Relaxed structures: As2OSeS

In As2OSeS, every As atom was replaced by P or Sb. Each began in the structure of As2OSeS, and the atoms and the lattice relaxed within its symmetry.

As2OSeS (P1), relaxed in HSE06 (our DFT code) (doubtful: the cells may differ in a second way, such as a distortion that only some of them made, so their differences needn't come from the stated change):
10
Lattice="0.0991 -4.6308 -0.0702 -1.5217 -0.1337 -5.4181 8.1553 -0.1531 -5.1569" pbc="T T T"
Se 5.344 -3.391 -8.86
As 5.655 -3.794 -6.465
S 7.354 -0.555 -6.383
S 3.841 -0.612 -6.161
Se 0.394 -3.047 -5.677
As -1.155 -4.666 -4.77
O 3.185 -3.384 -3.858
As 3.647 -0.448 -3.87
O 1.976 -1.104 -3.737
As 1.52 -2.816 -3.525

As2OSeS (P1), relaxed in PBEsol (our DFT code) (doubtful: the cells may differ in a second way, such as a distortion that only some of them made, so their differences needn't come from the stated change):
10
Lattice="0.0744 -4.2306 -0.032 -1.4172 -0.0882 -5.1588 7.9516 -0.0647 -5.01" pbc="T T T"
Se 5.027 -2.954 -8.829
S 7.16 -0.538 -6.569
As 5.414 -3.348 -6.352
S 3.68 -0.623 -5.899
Se 0.493 -2.671 -5.415
As -1.199 -0.167 -4.687
O 3.275 -2.906 -3.475
As 3.758 -0.405 -3.544
O 1.985 -0.814 -3.215
As 1.54 -2.566 -3.047

As2OSeS (P1), relaxed in r2SCAN (our DFT code) (doubtful: the cells may differ in a second way, such as a distortion that only some of them made, so their differences needn't come from the stated change):
10
Lattice="0.0711 -4.5259 -0.0349 -1.5245 -0.0993 -5.3845 8.0144 -0.0653 -5.0821" pbc="T T T"
Se 5.17 -3.181 -8.781
As 5.484 -3.637 -6.387
S 7.23 -0.511 -6.379
S 3.706 -0.581 -6.096
Se 0.414 -2.931 -5.653
As -1.167 -4.56 -4.772
As 3.606 -0.404 -3.783
O 3.145 -3.218 -3.73
O 1.9 -0.982 -3.594
As 1.445 -2.704 -3.425

As2OSeS (P1), relaxed in AM05 (VASP) (doubtful: the cells may differ in a second way, such as a distortion that only some of them made, so their differences needn't come from the stated change):
10
Lattice="0.0983 -4.4027 -0.0847 -1.4097 -0.1442 -5.2616 8.15 -0.1601 -5.1752" pbc="T T T"
Se 5.241 -3.268 -9.007
S 7.36 -0.575 -6.618
As 5.623 -3.604 -6.535
S 3.852 -0.675 -6.05
Se 0.481 -2.836 -5.506
As -1.206 -0.137 -4.68
O 3.356 -3.139 -3.71
As 3.817 -0.467 -3.719
O 2.061 -0.972 -3.457
As 1.632 -2.728 -3.284

As2OSeS (P1), relaxed in r2SCAN+D3(BJ) (our DFT code) (doubtful: the cells may differ in a second way, such as a distortion that only some of them made, so their differences needn't come from the stated change):
10
Lattice="0.06 -4.422 -0.0241 -1.4806 -0.0873 -5.2996 7.8791 -0.0341 -5.0301" pbc="T T T"
Se 5.038 -3.055 -8.73
S 7.107 -0.503 -6.386
As 5.356 -3.52 -6.338
S 3.602 -0.577 -6.019
Se 0.45 -2.832 -5.577
As -1.136 -4.473 -4.73
As 3.601 -0.392 -3.699
O 3.137 -3.1 -3.621
O 1.88 -0.911 -3.45
As 1.425 -2.633 -3.307

As2OSeS (P1), relaxed in MS1 (VASP) (doubtful: the cells may differ in a second way, such as a distortion that only some of them made, so their differences needn't come from the stated change):
10
Lattice="0.095 -4.6677 -0.0425 -1.55 -0.1036 -5.4601 8.198 -0.1153 -5.1664" pbc="T T T"
Se 5.373 -3.367 -8.848
As 5.681 -3.802 -6.447
S 7.394 -0.537 -6.386
S 3.856 -0.588 -6.187
Se 0.385 -3.059 -5.711
As -1.17 -4.68 -4.78
O 3.196 -3.355 -3.861
As 3.648 -0.417 -3.894
O 1.942 -1.056 -3.775
As 1.495 -2.796 -3.546

As2OSeS (P1), relaxed in LDA (CP2K) (doubtful: it relaxed to a cell whose proportions differ from the given one's by over 8%):
10
Lattice="0.0654 -4.0133 -0.0032 -1.3901 -0.051 -5.0673 7.8706 -0.0081 -4.9425" pbc="T T T"
Se 4.928 -2.661 -8.78
S 7.075 -0.502 -6.612
As 5.33 -3.033 -6.257
S 3.619 -0.581 -5.821
Se 0.528 -2.512 -5.295
As -1.206 -0.28 -4.668
O 3.28 -2.634 -3.351
As 3.783 -0.391 -3.44
O 1.989 -0.646 -3.033
As 1.523 -2.454 -2.867

Sb2OSeS (P1), relaxed in PBEsol (our DFT code) (doubtful: two programs disagree under PBEsol):
10
Lattice="0.0519 -4.1045 0.0226 -1.1699 -0.0264 -5.6959 8.3429 0.0601 -6.0182" pbc="T T T"
Se 5.643 -2.561 -10.57
S 7.424 -0.483 -7.919
Sb 5.632 -2.713 -7.176
Se 0.895 -2.579 -6.385
S 3.957 -0.536 -6.419
Sb -0.848 -0.563 -5.483
O 3.534 -2.554 -3.864
Sb 4.195 -0.5 -3.911
O 2.206 -0.516 -3.428
Sb 1.576 -2.583 -3.31

Sb2OSeS (P1), relaxed in r2SCAN (our DFT code) (doubtful: the cells may differ in a second way, such as a distortion that only some of them made, so their differences needn't come from the stated change):
10
Lattice="0.0545 -4.145 0.0167 -1.2688 -0.0358 -5.9696 8.4804 0.0485 -6.1908" pbc="T T T"
S 7.489 -0.469 -8.148
Sb 5.702 -2.91 -7.316
Se 0.774 -2.595 -6.855
S 4.034 -0.535 -6.455
Sb -0.945 -0.631 -5.877
Se 6.974 -2.569 -5.107
O 3.559 -2.544 -3.992
Sb 4.208 -0.483 -3.984
O 2.231 -0.487 -3.559
Sb 1.614 -2.589 -3.476

Sb2OSeS (P1), relaxed in AM05 (VASP) (doubtful: the cells may differ in a second way, such as a distortion that only some of them made, so their differences needn't come from the stated change):
10
Lattice="0.0107 -4.1017 -0.0448 -1.6688 -0.1447 -5.6779 8.7571 0.0489 -5.399" pbc="T T T"
S 7.803 -0.493 -7.311
Sb 5.935 -2.755 -6.736
Se 0.268 -2.747 -6.246
S 4.216 -0.535 -6.124
Sb -1.515 -0.733 -5.402
Se 6.961 -2.591 -4.337
O 3.506 -2.579 -3.736
Sb 4.207 -0.53 -3.621
Sb 1.538 -2.601 -3.214
O 2.201 -0.536 -3.248

Sb2OSeS (P1), relaxed in r2SCAN+D3(BJ) (our DFT code) (doubtful: the cells may differ in a second way, such as a distortion that only some of them made, so their differences needn't come from the stated change):
10
Lattice="0.0547 -4.1224 0.0232 -1.1267 -0.0261 -5.8415 8.3361 0.0553 -6.2216" pbc="T T T"
S 7.379 -0.465 -8.157
Sb 5.599 -2.86 -7.329
Se 0.936 -2.571 -6.686
S 3.958 -0.532 -6.452
Sb -0.777 -0.596 -5.721
Se 6.868 -2.541 -5.118
O 3.549 -2.536 -3.962
Sb 4.198 -0.484 -3.984
O 2.227 -0.49 -3.522
Sb 1.606 -2.577 -3.425

Sb2OSeS (P1), relaxed in MS1 (VASP) (doubtful: the cells may differ in a second way, such as a distortion that only some of them made, so their differences needn't come from the stated change):
10
Lattice="0.0478 -4.1454 0.003 -1.4408 -0.0592 -6.0159 8.6605 0.0424 -6.0309" pbc="T T T"
S 7.638 -0.484 -7.997
Sb 5.838 -2.897 -7.216
Se 0.554 -2.633 -6.867
S 4.137 -0.541 -6.41
Sb -1.178 -0.661 -5.905
Se 7.067 -2.593 -4.967
O 3.583 -2.556 -3.962
Sb 4.244 -0.486 -3.932
Sb 1.622 -2.591 -3.463
O 2.25 -0.498 -3.53

Sb2OSeS (P1), relaxed in LDA (CP2K) (doubtful: the cells may differ in a second way, such as a distortion that only some of them made, so their differences needn't come from the stated change):
10
Lattice="0.0518 -4.1043 0.0242 -1.1191 -0.0262 -5.6344 8.2245 0.0613 -6.0084" pbc="T T T"
S 7.335 -0.48 -7.921
Sb 5.531 -2.688 -7.177
S 3.853 -0.535 -6.438
Se 0.968 -2.579 -6.266
Sb -0.788 -0.561 -5.417
Se 6.709 -2.529 -4.875
Sb 4.165 -0.507 -3.912
O 3.518 -2.561 -3.818
O 2.18 -0.523 -3.391
Sb 1.556 -2.589 -3.242

P2OSeS (P1), held on the lattice of As2OSeS, relaxed in HSE06 (our DFT code) (doubtful: the cells may differ in a second way, such as a distortion that only some of them made, so their differences needn't come from the stated change):
10
Lattice="0.101 -4.6309 -0.0653 -1.5191 -0.1276 -5.4128 8.1671 -0.1508 -5.1573" pbc="T T T"
Se 5.212 -3.32 -9.59
S 6.94 -0.287 -6.772
P 5.555 -3.519 -6.129
S 3.845 -4.681 -5.64
P -1.294 -4.328 -5.554
O 2.597 -1.756 -3.69
P 3.879 -0.723 -3.525
P 1.948 -3.153 -3.157
O 3.293 -4.082 -2.833
Se 1.489 -2.431 -1.019

P2OSeS (P1), held on the lattice of As2OSeS, relaxed in PBEsol (our DFT code) (doubtful: the cells may differ in a second way, such as a distortion that only some of them made, so their differences needn't come from the stated change):
10
Lattice="0.0748 -4.2272 -0.0301 -1.4243 -0.0858 -5.1467 7.9456 -0.0633 -4.9855" pbc="T T T"
Se 4.984 -2.802 -9.042
S 6.89 -0.247 -6.576
P 5.415 -3.068 -5.989
Se 0.167 -2.243 -5.895
S 3.712 -4.283 -5.57
P -1.221 -3.987 -5.075
O 2.363 -1.537 -3.638
P 3.811 -0.7 -3.494
P 1.807 -2.898 -2.932
O 3.289 -3.649 -2.695

P2OSeS (P1), held on the lattice of As2OSeS, relaxed in r2SCAN (our DFT code) (doubtful: the cells may differ in a second way, such as a distortion that only some of them made, so their differences needn't come from the stated change):
10
Lattice="0.0717 -4.5264 -0.043 -1.5198 -0.1087 -5.3856 8.0165 -0.0752 -5.0892" pbc="T T T"
Se 4.989 -3.107 -9.447
S 6.889 -0.219 -6.689
Se 0.046 -2.453 -6.284
P 5.416 -3.357 -6.079
S 3.71 -4.555 -5.652
P -1.305 -4.206 -5.419
O 2.445 -1.69 -3.706
P 3.788 -0.721 -3.556
P 1.837 -3.066 -3.072
O 3.231 -3.962 -2.819

P2OSeS (P1), held on the lattice of As2OSeS, relaxed in r2SCAN+D3(BJ) (our DFT code) (doubtful: the cells may differ in a second way, such as a distortion that only some of them made, so their differences needn't come from the stated change):
10
Lattice="0.0591 -4.4214 -0.0218 -1.4824 -0.0855 -5.3014 7.8773 -0.0299 -5.0269" pbc="T T T"
Se 4.877 -2.95 -9.261
S 6.819 -0.205 -6.591
Se 0.108 -2.356 -6.118
P 5.322 -3.23 -6.009
S 3.615 -4.436 -5.62
P -1.254 -4.102 -5.252
O 2.336 -1.608 -3.672
P 3.72 -0.697 -3.552
P 1.764 -2.976 -2.999
O 3.19 -3.824 -2.787

P2OSeS (P1), held on the lattice of As2OSeS, relaxed in MS1 (VASP) (doubtful: the cells may differ in a second way, such as a distortion that only some of them made, so their differences needn't come from the stated change):
10
Lattice="0.0997 -4.6654 -0.0475 -1.5427 -0.1081 -5.4536 8.2049 -0.1289 -5.1711" pbc="T T T"
Se 5.212 -3.285 -9.646
S 6.958 -0.24 -6.783
P 5.551 -3.528 -6.132
S 3.862 -4.712 -5.622
O 2.626 -1.775 -3.71
P 3.903 -0.725 -3.528
P 1.966 -3.173 -3.172
O 3.305 -4.118 -2.81
Se 1.477 -2.426 -1.043
P 0.22 -4.203 -0.142
